Computed properties of CoNi5 (Cmmm)

CoNi5 was derived from MnNi5 (Cmmm) by replacing Mn by Co.

Structure relaxed by PBEsol in the program VASP. Relaxed separately: the machine-learned potential SevenNet-l3i5.

Computing times, on virtual CPUs of a shared Intel Xeon server
Method | k-points | One run
PBEsol (VASP) | 12×12×11 | not given
SevenNet-l3i5 | n/a | under 1 s on 1 CPU
PBEsol+DMFT (w2dynamics) | 12×12×12 | 12 min on 16 CPUs
One run is the wall time to compute the 6-atom cell from scratch, at fixed geometry with those k-points, plus any analysis of its bands, orbitals and charges, which differs between methods. DMFT's k-points and times are for primitive cells, which can have fewer atoms, and one run covers its bands and all the iterations of its loop.

The anisotropy is the energy with the spins across an axis, as a mean over such directions, less that with them along it. Here that axis is the orthorhombic axis of 10.40 Å. It is the spin-orbit part alone, with no dipolar or shape energy, for a perfectly ordered crystal at 0 K, from the magnetic force theorem on a finer k-mesh than the one listed (in the first method, 20×20×19). In tests on 17 metals, PBEsol gave the measured sign for 16, but came within a factor of two for only 10. Bulk CoNi5 was computed with parallel spins. At its relaxed geometry under PBEsol, one antiparallel start ends about 55 meV per magnetic atom higher, and no other order was tried.

Orthorhombic, Cmmm (No. 65), with a = 3.458 Å, b = 10.398 Å, c = 3.464 Å
Co 2a (0, 0, 0)
Ni 2c (0, 1/2, 1/2), 4i (0, 0.3353, 0), 4j (0, 0.1664, 1/2)

At 0 K, SevenNet-l3i5 finds no imaginary vibration in a supercell of 48 atoms.

Method | Spin moment per atom (μB) | Volume per atom (Å³) | Magnetocrystalline anisotropy (positive for an easy axis), in meV/atom | Magnetocrystalline anisotropy per volume (positive for an easy axis), in MJ/m³
PBEsol | 0.80 | 10.38 | 0.002 | 0.04
SevenNet-l3i5 | n/a | 10.81 | n/a | n/a

It has no band gap in PBEsol, and the states at the Fermi level are mainly Ni d and Co d. r2SCAN in the program GPAW has no result, as it didn't converge within the allowed steps. Dynamical mean-field theory (PBEsol+DMFT in w2dynamics; U = 7.3 eV and J = 0.88 eV on Co d; U = 8.5 eV and J = 0.93 eV on Ni d) describes the paramagnet at 600 K. Such results depend on U and J. The paramagnet is a metal whose quasiparticles are damped, so its mass enhancement is rough. It has a mass enhancement of 2.6 and unscreened d moments of up to 1.3 μB.